Relaxed structures: Cd3SeTe2

In Cd3SeTe2, every Cd atom was replaced by Zn or Hg. Each began in the structure of Cd3SeTe2, and the atoms and the lattice relaxed within its symmetry.

Zn3SeTe2 (P-3m1), unstable to distortion according to a learned potential, relaxed in PBEsol (Quantum ESPRESSO):
{"group": "P-3m1", "cell": {"a": 3.879, "c": 9.732}, "sites": [["Se", "1b", 0, 0, 0.5], ["Te", "2d", "1/3", "2/3", 0.8276], ["Zn", "1a", 0, 0, 0], ["Zn", "2d", "1/3", "2/3", 0.3508]]}
